Relaxed structures: Mg5ZnO6

One point defect at a time was put into Mg5ZnO6: O vacancy (site 3 of 4); Mg vacancy (site 1 of 3); Zn-on-Mg antisite (site 2 of 3). The perfect cell has 24 atoms. Its lattice was held, and the atoms relaxed.

A neutral O vacancy (site 3 of 4) in Mg5ZnO6 (Cmmm), 24-atom cell, relaxed in PBEsol (VASP):
{"group": "C2/m", "cell": {"a": 8.443, "b": 8.442, "c": 6.675, "beta": 108.43}, "sites": [["Mg", "4i", 0.0813, 0.5, 0.3281], ["Mg", "4i", 0.0865, 0, 0.3421], ["Mg", "4i", 0.2376, 0.5, 0.0001], ["Mg", "8j", 0.1675, 0.2506, 0.6701], ["O", "2b", 0, 0.5, 0], ["O", "4e", 0.25, 0.25, 0], ["O", "4i", 0.167, 0, 0.6701], ["O", "4i", 0.1673, 0.5, 0.6678], ["O", "8j", 0.085, 0.2492, 0.3398], ["Zn", "4g", 0, 0.219, 0]]}

A neutral Mg vacancy (site 1 of 3) in Mg5ZnO6 (Cmmm), 24-atom cell, spin-polarized, relaxed in PBEsol (VASP):
23
Lattice="4.2215 0 4.2209 -4.2215 0 4.2209 2.1108 -6.3329 0" pbc="T T T"
O 0 -4.221 2.013
O 2.111 -6.327 2.101
Mg 2.111 -4.214 2.11
Mg 0.002 -2.162 2.142
O 2.112 -2.124 2.12
Mg -0.002 -6.289 2.158
Zn -2.063 -6.29 4.221
Zn 2.045 -6.244 4.221
O 2.201 -4.26 4.221
Mg 4.222 -4.259 4.221
O -2.201 -4.247 4.221
Mg -2.071 -2.177 4.221
Mg 2.079 -2.125 4.221
O 4.22 -2.074 4.221
O 0.002 -1.912 4.221
O -2.132 -0.139 4.221
O 2.138 -0.027 4.221
Mg -0.002 -6.289 6.284
O 2.111 -6.327 6.34
Mg 2.111 -4.214 6.331
Mg 0.002 -2.162 6.3
O 2.112 -2.124 6.321
O 0 -4.221 6.429

A neutral Zn-on-Mg antisite (site 2 of 3) in Mg5ZnO6 (Cmmm), 24-atom cell, relaxed in PBEsol (VASP):
24
Lattice="4.2215 0 4.2209 -4.2215 0 4.2209 2.1108 -6.3329 0" pbc="T T T"
Mg 0.005 -6.331 2.11
Mg 4.216 -6.319 2.11
O -0.025 -4.232 2.11
Zn 2.111 -4.214 2.11
Mg 0.002 -2.123 2.11
O 2.111 -2.073 2.11
O -0.001 -0.022 2.11
O 0 -6.329 4.22
O 4.221 -6.329 4.221
O -2.111 -4.194 4.2
Mg 0 -4.236 4.221
O 2.111 -4.194 4.241
Mg 4.222 -4.236 4.221
Mg -2.111 -2.099 4.222
O 0 -2.146 4.221
Mg 2.111 -2.099 4.219
O 4.222 -2.146 4.221
Zn 0 -0.004 4.223
Zn 4.221 -0.004 4.219
O 0.025 -4.229 6.331
Mg 2.111 -4.223 6.331
Mg -0.001 -2.111 6.331
O 2.111 -2.1 6.331
O 0 -0.002 6.331
